Relaxed structures: Ni4GeSi3

Biaxial strain was applied to Ni4GeSi3 in the (0001) plane. Positive strain is tensile. Indices refer to the conventional cell of the ordered crystal (R3). On the cubic axes of the simpler crystal in which Si and Ge aren't told apart, (0001) is of the type {111}. The atoms and the rest of the lattice relaxed, so that the only stress is the imposed one.

Ni4GeSi3 (R3), -1% biaxial strain in the (0001) plane, relaxed in PBEsol (VASP):
{"group": "R3", "cell": {"a": 6.3, "c": 7.988}, "sites": [["Ge", "3a", 0, 0, 0.3485], ["Ni", "3a", 0, 0, 0.6536], ["Ni", "9b", 0.0245, 0.7646, 0.1139], ["Si", "9b", 0.107, 0.3996, 0.5521]]}

Ni4GeSi3 (R3), -0.5% biaxial strain in the (0001) plane, relaxed in PBEsol (VASP):
{"group": "R3", "cell": {"a": 6.331, "c": 7.943}, "sites": [["Ge", "3a", 0, 0, 0.348], ["Ni", "3a", 0, 0, 0.6535], ["Ni", "9b", 0.0244, 0.7638, 0.1141], ["Si", "9b", 0.1066, 0.3995, 0.5521]]}

Ni4GeSi3 (R3), +0.5% biaxial strain in the (0001) plane, relaxed in PBEsol (VASP):
{"group": "R3", "cell": {"a": 6.395, "c": 7.856}, "sites": [["Ge", "3a", 0, 0, 0.347], ["Ni", "3a", 0, 0, 0.6534], ["Ni", "9b", 0.0241, 0.762, 0.1145], ["Si", "9b", 0.1056, 0.399, 0.5521]]}

Ni4GeSi3 (R3), +1% biaxial strain in the (0001) plane, relaxed in PBEsol (VASP):
{"group": "R3", "cell": {"a": 6.427, "c": 7.814}, "sites": [["Ge", "3a", 0, 0, 0.6537], ["Ni", "3a", 0, 0, 0.3466], ["Ni", "9b", 0.0942, 0.6907, 0.552], ["Si", "9b", 0.0396, 0.2679, 0.1145]]}

Ni4GeSi3 (R3), +1% biaxial strain in the (0001) plane, other dimensions held, relaxed in PBEsol (VASP):
{"group": "R3", "cell": {"a": 6.427, "c": 7.899}, "sites": [["Ge", "3a", 0, 0, 0.3469], ["Ni", "3a", 0, 0, 0.6532], ["Ni", "9b", 0.0231, 0.7614, 0.1145], ["Si", "9b", 0.1059, 0.3991, 0.5521]]}
